Relaxed structures: Zr4InTe8

One point defect at a time was put into Zr4InTe8: Zr vacancy (site 1 of 2); Te interstitial; N interstitial. The perfect cell has 26 atoms. Its lattice was held, and the atoms relaxed.

A neutral Zr vacancy (site 1 of 2) in Zr4InTe8 (R-3m), 26-atom cell, relaxed in r2SCAN:
{"group": "R-3m", "cell": {"a": 8.053, "c": 47.802}, "sites": [["In", "6c", 0, 0, 0.2345], ["Te", "6c", 0, 0, 0.1298], ["Te", "6c", 0, 0, 0.3702], ["Te", "18h", 0.0011, 0.5006, 0.3705], ["Te", "18h", 0.016, 0.508, 0.1313], ["Zr", "3a", 0, 0, 0], ["Zr", "9d", 0, 0.5, 0.5], ["Zr", "9e", 0, 0.5, 0]]}

A neutral Zr vacancy (site 1 of 2) in Zr4InTe8 (R-3m), 26-atom cell, relaxed in PBEsol:
{"group": "R-3m", "cell": {"a": 7.801, "c": 47.252}, "sites": [["In", "6c", 0, 0, 0.2377], ["Te", "6c", 0, 0, 0.1286], ["Te", "6c", 0, 0, 0.3715], ["Te", "18h", 0.0024, 0.5012, 0.3719], ["Te", "18h", 0.022, 0.511, 0.1306], ["Zr", "3a", 0, 0, 0], ["Zr", "9d", 0, 0.5, 0.5], ["Zr", "9e", 0, 0.5, 0]]}

A neutral Te interstitial in Zr4InTe8 (R-3m), 26-atom cell, relaxed in r2SCAN:
27
Lattice="-8.0534 0 0 -4.0267 -6.9745 0 4.0267 -2.3248 15.9339" pbc="T T T"
Te -8.121 -4.574 1.808
Te -4.094 -4.551 1.826
Te -6.071 -1.107 1.758
Te -2.1 -1.097 1.826
Zr -10.13 -5.797 3.55
Zr -6.134 -5.721 3.594
Zr -8.066 -2.221 3.55
Zr -4.141 -2.222 3.581
Te -2.081 -3.411 5.197
Te -8.125 -6.897 5.348
Te -4.089 -6.901 5.335
Te -6.111 -3.408 5.348
Te -3.142 -2.798 7.869
In -0.518 -4.313 8.003
Te -6.006 -5.794 10.315
Te -1.938 -5.818 10.4
Te 0.075 -2.331 10.4
Te -3.954 -2.33 10.546
Zr -4.02 -6.941 12.065
Zr 0.103 -6.896 12.177
Zr 2.03 -3.56 12.177
Zr -1.884 -3.524 12.206
Te -2.008 -8.103 13.824
Te -5.941 -8.117 13.917
Te -3.962 -4.69 13.917
Te 0.078 -4.657 14.011
In -0.074 -9.219 15.802

A neutral Te interstitial in Zr4InTe8 (R-3m), 26-atom cell, relaxed in PBEsol:
27
Lattice="-7.8007 0 0 -3.9004 -6.7556 0 3.9004 -2.2519 15.7507" pbc="T T T"
Te -7.828 -4.452 1.716
Te -5.83 -1.101 1.669
Te -3.937 -4.399 1.762
Te -2.028 -1.093 1.762
Zr -9.78 -5.64 3.493
Zr -7.775 -2.167 3.493
Zr -5.908 -5.56 3.559
Zr -3.988 -2.165 3.564
Te -1.961 -3.335 5.175
Te -3.925 -6.706 5.327
Te -7.837 -6.69 5.363
Te -5.894 -3.325 5.363
Te -3.034 -2.716 7.77
In -0.365 -4.257 7.851
Te -5.882 -5.575 10.141
Te -1.907 -5.596 10.219
Te 0.023 -2.252 10.219
Te -3.887 -2.223 10.394
Zr -3.925 -6.705 11.887
Zr 0.052 -6.656 12.06
Zr -1.871 -3.387 12.076
Zr 1.921 -3.418 12.06
Te -2.015 -7.808 13.738
Te -5.766 -7.822 13.809
Te -3.878 -4.552 13.809
Te 0.028 -4.484 13.93
In -0.073 -8.929 15.613

A neutral N interstitial in Zr4InTe8 (R-3m), 26-atom cell, relaxed in r2SCAN:
27
Lattice="-8.0534 0 0 -4.0267 -6.9745 0 4.0267 -2.3248 15.9339" pbc="T T T"
In -4.033 -6.822 0.059
Te -8.06 -4.855 2.088
Te -6.086 -1.437 2.061
Te -1.98 -1.437 2.061
Te -4.033 -4.85 2.384
Zr -8.06 -2.56 3.854
Zr -9.884 -6.169 4.01
Zr -6.236 -6.169 4.01
Zr -4.033 -2.323 3.987
N -8.06 -7.22 4.291
Te -4.033 -7.243 5.634
Te -6.028 -3.725 5.627
Te -2.038 -3.725 5.627
Te -8.06 -7.267 6.424
In -0.006 -4.375 7.968
Te -6.035 -5.665 10.193
Te -2.031 -5.665 10.193
Te -4.033 -2.164 10.195
Te -0.006 -2.138 10.207
Zr -4.033 -6.806 11.987
Zr -0.006 -6.815 11.972
Zr -2.019 -3.337 11.961
Zr 2.006 -3.337 11.961
Te -6.046 -7.982 13.745
Te -2.02 -7.982 13.745
Te -4.033 -4.501 13.733
Te -0.007 -4.49 13.726

A neutral N interstitial in Zr4InTe8 (R-3m), 26-atom cell, relaxed in PBEsol:
27
Lattice="-7.8007 0 0 -3.9004 -6.7556 0 3.9004 -2.2519 15.7507" pbc="T T T"
In -3.907 -6.64 0.034
Te -7.807 -4.723 2.018
Te -5.885 -1.393 2.003
Te -1.928 -1.393 2.003
Te -3.907 -4.67 2.301
Zr -7.807 -2.465 3.826
Zr -9.603 -5.952 3.975
Zr -6.011 -5.952 3.975
Zr -3.907 -2.256 3.975
N -7.807 -6.962 4.328
Te -5.834 -3.616 5.642
Te -1.979 -3.616 5.642
Te -3.907 -7.028 5.664
Te -7.807 -7.135 6.463
In -0.006 -4.308 7.878
Te -5.842 -5.478 9.999
Te -1.971 -5.478 9.999
Te -3.907 -2.074 9.983
Te -0.006 -2.063 9.996
Zr -3.907 -6.595 11.822
Zr -0.006 -6.586 11.813
Zr -1.954 -3.215 11.793
Zr 1.941 -3.215 11.793
Te -5.857 -7.721 13.621
Te -1.957 -7.721 13.621
Te -3.907 -4.354 13.594
Te -0.006 -4.332 13.6
